Relaxed structures: TiTaAl2

One point defect at a time was put into TiTaAl2: Al vacancy; Ta vacancy. The perfect cell has 32 atoms. Its lattice was held, and the atoms relaxed.

TiTaAl2 (P4/mmm), relaxed in r2SCAN:
{"group": "P4/mmm", "cell": {"a": 3.986, "c": 4.079}, "sites": [["Al", "2e", 0, 0.5, 0.5], ["Ta", "1c", 0.5, 0.5, 0], ["Ti", "1a", 0, 0, 0]]}

TiTaAl2 (P4/mmm), relaxed in r2SCAN+D3(BJ):
{"group": "P4/mmm", "cell": {"a": 3.966, "c": 4.051}, "sites": [["Al", "2e", 0, 0.5, 0.5], ["Ta", "1c", 0.5, 0.5, 0], ["Ti", "1a", 0, 0, 0]]}

A neutral Al vacancy in TiTaAl2 (P4/mmm), 32-atom cell, relaxed in r2SCAN:
{"group": "Fmmm", "cell": {"a": 8.157, "b": 15.943, "c": 15.943}, "sites": [["Al", "4a", 0, 0, 0], ["Al", "8c", 0, 0.25, 0.25], ["Al", "8h", 0, 0.249, 0], ["Al", "8i", 0, 0, 0.2489], ["Al", "16m", 0, 0.1239, 0.1244], ["Al", "16m", 0, 0.1258, 0.3747], ["Ta", "16k", 0.25, 0.1245, 0.25], ["Ta", "16o", 0.245, 0.1253, 0.5], ["Ti", "16j", 0.25, 0.25, 0.1249], ["Ti", "16n", 0.2445, 0, 0.376]]}

A neutral Al vacancy in TiTaAl2 (P4/mmm), 32-atom cell, relaxed in PBEsol:
{"group": "Fmmm", "cell": {"a": 8.134, "b": 15.85, "c": 15.85}, "sites": [["Al", "4a", 0, 0, 0], ["Al", "8c", 0, 0.25, 0.25], ["Al", "8h", 0, 0.2485, 0], ["Al", "8i", 0, 0, 0.2489], ["Al", "16m", 0, 0.124, 0.1241], ["Al", "16m", 0, 0.1252, 0.3748], ["Ta", "16k", 0.25, 0.1245, 0.25], ["Ta", "16o", 0.2437, 0.1251, 0.5], ["Ti", "16j", 0.25, 0.25, 0.1248], ["Ti", "16n", 0.2449, 0, 0.3759]]}

A neutral Al vacancy in TiTaAl2 (P4/mmm), 32-atom cell, relaxed in r2SCAN+D3(BJ):
{"group": "Fmmm", "cell": {"a": 8.103, "b": 15.863, "c": 15.863}, "sites": [["Al", "4b", 0, 0, 0.5], ["Al", "8c", 0, 0.25, 0.25], ["Al", "8h", 0, 0.2487, 0.5], ["Al", "8i", 0, 0, 0.2513], ["Al", "16m", 0, 0.1238, 0.3757], ["Al", "16m", 0, 0.1258, 0.1255], ["Ta", "16k", 0.25, 0.1245, 0.25], ["Ta", "16o", 0.2441, 0.1251, 0], ["Ti", "16j", 0.25, 0.25, 0.1249], ["Ti", "16n", 0.2439, 0, 0.1239]]}

A neutral Ta vacancy in TiTaAl2 (P4/mmm), 32-atom cell, relaxed in r2SCAN:
{"group": "I4/mmm", "cell": {"a": 11.273, "c": 8.157}, "sites": [["Al", "16k", 0.1254, 0.3746, 0.25], ["Al", "16m", 0.1245, 0.1245, 0.2487], ["Ta", "2b", 0, 0, 0.5], ["Ta", "4c", 0, 0.5, 0], ["Ta", "8h", 0.249, 0.249, 0], ["Ti", "8i", 0, 0.2493, 0], ["Ti", "8j", 0, 0.2484, 0.5]]}

A neutral Ta vacancy in TiTaAl2 (P4/mmm), 32-atom cell, relaxed in PBEsol:
{"group": "I4/mmm", "cell": {"a": 11.208, "c": 8.134}, "sites": [["Al", "16k", 0.1254, 0.3746, 0.25], ["Al", "16m", 0.1242, 0.1242, 0.2481], ["Ta", "2b", 0, 0, 0.5], ["Ta", "4c", 0, 0.5, 0], ["Ta", "8h", 0.2491, 0.2491, 0], ["Ti", "8i", 0, 0.2492, 0], ["Ti", "8j", 0, 0.2483, 0.5]]}

A neutral Ta vacancy in TiTaAl2 (P4/mmm), 32-atom cell, relaxed in r2SCAN+D3(BJ):
{"group": "I4/mmm", "cell": {"a": 11.217, "c": 8.103}, "sites": [["Al", "16k", 0.1255, 0.3745, 0.25], ["Al", "16m", 0.1242, 0.1242, 0.2482], ["Ta", "2b", 0, 0, 0.5], ["Ta", "4c", 0, 0.5, 0], ["Ta", "8h", 0.2491, 0.2491, 0], ["Ti", "8i", 0, 0.2489, 0], ["Ti", "8j", 0, 0.2483, 0.5]]}
